Relaxed structures: PdAuIn4

One point defect at a time was put into PdAuIn4: Au-on-Pd antisite; Pd-on-Au antisite; B interstitial. The perfect cell has 24 atoms. Its lattice was held, and the atoms relaxed.

PdAuIn4 (P4/mmm), relaxed in r2SCAN+D3(BJ)-ATM:
{"group": "P4/mmm", "cell": {"a": 4.546, "c": 6.486}, "sites": [["Au", "1d", 0.5, 0.5, 0.5], ["In", "4i", 0, 0.5, 0.2419], ["Pd", "1a", 0, 0, 0]]}

A neutral Au-on-Pd antisite in PdAuIn4 (P4/mmm), 24-atom cell, relaxed in r2SCAN:
{"group": "I4/mmm", "cell": {"a": 9.128, "c": 13.024}, "sites": [["Au", "2a", 0, 0, 0], ["Au", "8f", 0.25, 0.25, 0.25], ["In", "16n", 0, 0.2487, 0.3797], ["In", "16n", 0, 0.2555, 0.1234], ["Pd", "2b", 0, 0, 0.5], ["Pd", "4c", 0, 0.5, 0]]}

A neutral Au-on-Pd antisite in PdAuIn4 (P4/mmm), 24-atom cell, relaxed in PBEsol:
{"group": "I4/mmm", "cell": {"a": 9.073, "c": 12.955}, "sites": [["Au", "2a", 0, 0, 0], ["Au", "8f", 0.25, 0.25, 0.25], ["In", "16n", 0, 0.2488, 0.3796], ["In", "16n", 0, 0.2554, 0.1234], ["Pd", "2b", 0, 0, 0.5], ["Pd", "4c", 0, 0.5, 0]]}

A neutral Au-on-Pd antisite in PdAuIn4 (P4/mmm), 24-atom cell, relaxed in r2SCAN+D3(BJ)-ATM:
{"group": "I4/mmm", "cell": {"a": 9.092, "c": 12.972}, "sites": [["Au", "2a", 0, 0, 0], ["Au", "8f", 0.25, 0.25, 0.25], ["In", "16n", 0, 0.2488, 0.3796], ["In", "16n", 0, 0.2554, 0.1234], ["Pd", "2b", 0, 0, 0.5], ["Pd", "4c", 0, 0.5, 0]]}

A neutral Pd-on-Au antisite in PdAuIn4 (P4/mmm), 24-atom cell, relaxed in r2SCAN:
{"group": "I4/mmm", "cell": {"a": 9.128, "c": 13.024}, "sites": [["Au", "2a", 0, 0, 0], ["Au", "4c", 0, 0.5, 0], ["In", "16n", 0, 0.2448, 0.3737], ["In", "16n", 0, 0.2512, 0.1302], ["Pd", "2b", 0, 0, 0.5], ["Pd", "8f", 0.25, 0.25, 0.25]]}

A neutral Pd-on-Au antisite in PdAuIn4 (P4/mmm), 24-atom cell, relaxed in PBEsol:
{"group": "I4/mmm", "cell": {"a": 9.073, "c": 12.955}, "sites": [["Au", "2a", 0, 0, 0], ["Au", "4c", 0, 0.5, 0], ["In", "16n", 0, 0.2449, 0.3736], ["In", "16n", 0, 0.2512, 0.1301], ["Pd", "2b", 0, 0, 0.5], ["Pd", "8f", 0.25, 0.25, 0.25]]}

A neutral Pd-on-Au antisite in PdAuIn4 (P4/mmm), 24-atom cell, relaxed in r2SCAN+D3(BJ)-ATM:
{"group": "I4/mmm", "cell": {"a": 9.092, "c": 12.972}, "sites": [["Au", "2a", 0, 0, 0], ["Au", "4c", 0, 0.5, 0], ["In", "16n", 0, 0.2449, 0.3737], ["In", "16n", 0, 0.2512, 0.1301], ["Pd", "2b", 0, 0, 0.5], ["Pd", "8f", 0.25, 0.25, 0.25]]}

A neutral B interstitial in PdAuIn4 (P4/mmm), 24-atom cell, relaxed in r2SCAN:
{"group": "Immm", "cell": {"a": 9.128, "b": 9.128, "c": 13.024}, "sites": [["Au", "8l", 0, 0.2649, 0.2628], ["B", "2a", 0, 0, 0], ["In", "4i", 0, 0, 0.1691], ["In", "4i", 0, 0, 0.3893], ["In", "4j", 0, 0.5, 0.1232], ["In", "4j", 0, 0.5, 0.3909], ["In", "16o", 0.2419, 0.2519, 0.1207], ["Pd", "4e", 0.2227, 0, 0], ["Pd", "4f", 0.2436, 0.5, 0]]}

A neutral B interstitial in PdAuIn4 (P4/mmm), 24-atom cell, relaxed in PBEsol:
{"group": "Immm", "cell": {"a": 9.073, "b": 9.073, "c": 12.955}, "sites": [["Au", "8l", 0, 0.2651, 0.2629], ["B", "2a", 0, 0, 0], ["In", "4i", 0, 0, 0.1691], ["In", "4i", 0, 0, 0.3892], ["In", "4j", 0, 0.5, 0.1231], ["In", "4j", 0, 0.5, 0.3912], ["In", "16o", 0.2416, 0.2516, 0.1208], ["Pd", "4e", 0.2233, 0, 0], ["Pd", "4f", 0.2435, 0.5, 0]]}

A neutral B interstitial in PdAuIn4 (P4/mmm), 24-atom cell, relaxed in r2SCAN+D3(BJ)-ATM:
{"group": "Immm", "cell": {"a": 9.092, "b": 9.092, "c": 12.972}, "sites": [["Au", "8l", 0, 0.2648, 0.2629], ["B", "2a", 0, 0, 0], ["In", "4i", 0, 0, 0.1691], ["In", "4i", 0, 0, 0.3892], ["In", "4j", 0, 0.5, 0.1233], ["In", "4j", 0, 0.5, 0.391], ["In", "16o", 0.2418, 0.2519, 0.1208], ["Pd", "4e", 0.2233, 0, 0], ["Pd", "4f", 0.2435, 0.5, 0]]}
